Magnetic moments of Fe4Ni8As5 (C2/m)

The starting structure is that of Ni12P5 (I4/m), with the Ni on one of its sites replaced by Fe, and P replaced by As.

VASP relaxed the atoms and the lattice in PBE, with PBE PAW potentials (Fe_pv, Ni_pv, As), a 520 eV cutoff, Gaussian smearing of 0.1 eV and 6×6×6 k-points along the computed cell's own vectors. The spins are collinear and spin–orbit coupling is left out, so no moment has an orbital part. An atom's moment is the part within a sphere round it, so the atoms' moments needn't add up to the cell's. In a test, such moments on V to Ni lay typically 0.2 to 0.4 μB from measured ordered moments. In a test, a search of spin orders like the one below ended with antiparallel spins for three in four known antiferromagnets, and with parallel ones for seven in eight ferromagnets.

Computing times, on virtual CPUs of a shared server
Method | k-points | Work | Runs | Total CPU time
PBE (VASP) | 6×6×6 | 1 cell of 17 atoms, relaxed | 10 | 11 h
A total includes any relaxation, mostly from another method's geometry, and further runs for band edges, spin states, other properties or references, whose cells and meshes can differ.

The PBE formation energy is against the pure elements, each relaxed by the same method, and has no fitted corrections. In a test on known compounds, such values lay typically 0.05 eV per atom from measured enthalpies, and over 0.18 in one case of ten. It doesn't show whether the crystal is stable against other compounds.

The crystal is monoclinic (C2/m). Its 17-atom cell in POSCAR format:
Fe4Ni8As5
1.0
-4.5866 4.5095 2.5691
4.5866 -4.5095 2.5691
4.5667 4.4896 -2.5691
Fe Ni As
4 8 5
Direct
0.3552 0.0661 0.4213
0.9387 0.3542 0.2929
0.0613 0.6458 0.7071
0.6448 0.9339 0.5787
0.4284 0.1257 0.0613
0.0644 0.3671 0.9387
0.3651 0.4282 0.3041
0.1241 0.061 0.6959
0.6349 0.5718 0.6959
0.9356 0.6329 0.0613
0.5716 0.8743 0.9387
0.8759 0.939 0.3041
0 0 0
0.8059 0.5798 0.3857
0.4141 0.8098 0.2239
0.5859 0.1902 0.7761
0.1941 0.4202 0.6143

Spin moments in μB, in the same order of atoms:
PBE: 2.28 2.24 −2.24 −2.29 0.00 0.00 0.09 −0.09 −0.09 0.00 0.00 0.09 0.00 −0.01 0.00 0.00 0.01

Property | Method and value
Net spin moment of the 17-atom cell | PBE gives 0.00 μB
Formation energy | PBE gives −0.144 eV/atom
Volume | PBE gives 12.45 Å³ per atom

In PBE the state given has antiparallel spins that cancel, and no gap or one of under 0.1 eV. Its spins started with sizes of 3 μB on Fe. The crystal was first relaxed from a start with parallel spins, and two other patterns of signs were then tried at that geometry. The lower lay 16 meV per atom of Fe below the first state, so it was relaxed in its turn and is the one given. The first had parallel spins, with a net moment of 7.63 μB for this cell. An order that wasn't tried may lie lower. The relaxation kept the symmetry of the atoms and their starting spins. Any distortions of under 0.02 Å were then averaged out. The crystal started in the space group I4/m and ended in C2/m. That change may belong to this one state at 0 K, and need not be seen in a sample.